Relaxed structures: YPt5

In YPt5, every Y atom was replaced by La, Gd or Lu. Each began in the structure of YPt5, and the atoms and the lattice relaxed within its symmetry.

LaPt5 (P6/mmm), relaxed in PBEsol (VASP):
{"group": "P6/mmm", "cell": {"a": 5.376, "c": 4.375}, "sites": [["La", "1a", 0, 0, 0], ["Pt", "2c", "1/3", "2/3", 0], ["Pt", "3g", 0, 0.5, 0.5]]}
